Relaxed structures: Cd3Zn3SSe5

In Cd3Zn3SSe5, one Cd atom in 9 (site 3 of 3) was replaced by Ga or In. All runs used one cell of 36 atoms, in which the atoms and the lattice relaxed.

Cd3Zn3SSe5 (P3m1), relaxed in r2SCAN (VASP):
{"group": "P3m1", "cell": {"a": 4.119, "c": 20.557}, "sites": [["Cd", "1a", 0, 0, 0.489], ["Cd", "1a", 0, 0, 0.8261], ["Cd", "1b", "1/3", "2/3", 0.0066], ["S", "1a", 0, 0, 0.3655], ["Se", "1a", 0, 0, 0.0586], ["Se", "1a", 0, 0, 0.6975], ["Se", "1b", "1/3", "2/3", 0.2146], ["Se", "1b", "1/3", "2/3", 0.5413], ["Se", "1b", "1/3", "2/3", 0.8786], ["Zn", "1a", 0, 0, 0.1776], ["Zn", "1b", "1/3", "2/3", 0.334], ["Zn", "1b", "1/3", "2/3", 0.6604]]}

Ga substituting for Cd (site 3 of 3) in Cd3Zn3SSe5 (P3m1), 1 in 9, relaxed in r2SCAN (VASP):
{"group": "P31m", "cell": {"a": 7.144, "c": 20.429}, "sites": [["Cd", "1a", 0, 0, 0.8279], ["Cd", "2b", "1/3", "2/3", 0.4891], ["Cd", "2b", "1/3", "2/3", 0.8239], ["Cd", "3c", 0, 0.3345, 0.0068], ["Ga", "1a", 0, 0, 0.4892], ["S", "1a", 0, 0, 0.3715], ["S", "2b", "1/3", "2/3", 0.3659], ["Se", "1a", 0, 0, 0.0582], ["Se", "1a", 0, 0, 0.6977], ["Se", "2b", "1/3", "2/3", 0.0594], ["Se", "2b", "1/3", "2/3", 0.6937], ["Se", "3c", 0, 0.318, 0.538], ["Se", "3c", 0, 0.332, 0.2162], ["Se", "3c", 0, 0.3359, 0.8774], ["Zn", "1a", 0, 0, 0.178], ["Zn", "2b", "1/3", "2/3", 0.1792], ["Zn", "3c", 0, 0.3302, 0.6603], ["Zn", "3c", 0, 0.3358, 0.3364]]}

Ga substituting for Cd (site 3 of 3) in Cd3Zn3SSe5 (P3m1), 1 in 9, relaxed in PBEsol (VASP):
{"group": "P31m", "cell": {"a": 7.107, "c": 20.245}, "sites": [["Cd", "1a", 0, 0, 0.1715], ["Cd", "2b", "1/3", "2/3", 0.1765], ["Cd", "2b", "1/3", "2/3", 0.511], ["Cd", "3c", 0, 0.665, 0.9934], ["Ga", "1a", 0, 0, 0.5107], ["S", "1a", 0, 0, 0.628], ["S", "2b", "1/3", "2/3", 0.6343], ["Se", "1a", 0, 0, 0.3019], ["Se", "1a", 0, 0, 0.9426], ["Se", "2b", "1/3", "2/3", 0.3068], ["Se", "2b", "1/3", "2/3", 0.9408], ["Se", "3c", 0, 0.6634, 0.1229], ["Se", "3c", 0, 0.6684, 0.7838], ["Se", "3c", 0, 0.6826, 0.4624], ["Zn", "1a", 0, 0, 0.8222], ["Zn", "2b", "1/3", "2/3", 0.8203], ["Zn", "3c", 0, 0.6642, 0.6631], ["Zn", "3c", 0, 0.6706, 0.3389]]}

In substituting for Cd (site 3 of 3) in Cd3Zn3SSe5 (P3m1), 1 in 9, relaxed in r2SCAN (VASP):
{"group": "P31m", "cell": {"a": 7.153, "c": 20.637}, "sites": [["Cd", "1a", 0, 0, 0.8268], ["Cd", "2b", "1/3", "2/3", 0.487], ["Cd", "2b", "1/3", "2/3", 0.8275], ["Cd", "3c", 0, 0.3323, 0.007], ["In", "1a", 0, 0, 0.4878], ["S", "1a", 0, 0, 0.3615], ["S", "2b", "1/3", "2/3", 0.3648], ["Se", "1a", 0, 0, 0.0591], ["Se", "1a", 0, 0, 0.6978], ["Se", "2b", "1/3", "2/3", 0.058], ["Se", "2b", "1/3", "2/3", 0.6986], ["Se", "3c", 0, 0.3327, 0.8788], ["Se", "3c", 0, 0.3344, 0.2137], ["Se", "3c", 0, 0.3366, 0.5427], ["Zn", "1a", 0, 0, 0.1781], ["Zn", "2b", "1/3", "2/3", 0.1766], ["Zn", "3c", 0, 0.3346, 0.6629], ["Zn", "3c", 0, 0.3368, 0.3328]]}

In substituting for Cd (site 3 of 3) in Cd3Zn3SSe5 (P3m1), 1 in 9, relaxed in PBEsol (VASP):
{"group": "P31m", "cell": {"a": 7.11, "c": 20.476}, "sites": [["Cd", "1a", 0, 0, 0.1734], ["Cd", "2b", "1/3", "2/3", 0.1722], ["Cd", "2b", "1/3", "2/3", 0.5134], ["Cd", "3c", 0, 0.6678, 0.9932], ["In", "1a", 0, 0, 0.5118], ["S", "1a", 0, 0, 0.6383], ["S", "2b", "1/3", "2/3", 0.6355], ["Se", "1a", 0, 0, 0.3023], ["Se", "1a", 0, 0, 0.9412], ["Se", "2b", "1/3", "2/3", 0.3012], ["Se", "2b", "1/3", "2/3", 0.9424], ["Se", "3c", 0, 0.6619, 0.4574], ["Se", "3c", 0, 0.6656, 0.7863], ["Se", "3c", 0, 0.6675, 0.1213], ["Zn", "1a", 0, 0, 0.8218], ["Zn", "2b", "1/3", "2/3", 0.8233], ["Zn", "3c", 0, 0.6635, 0.6668], ["Zn", "3c", 0, 0.6652, 0.3366]]}
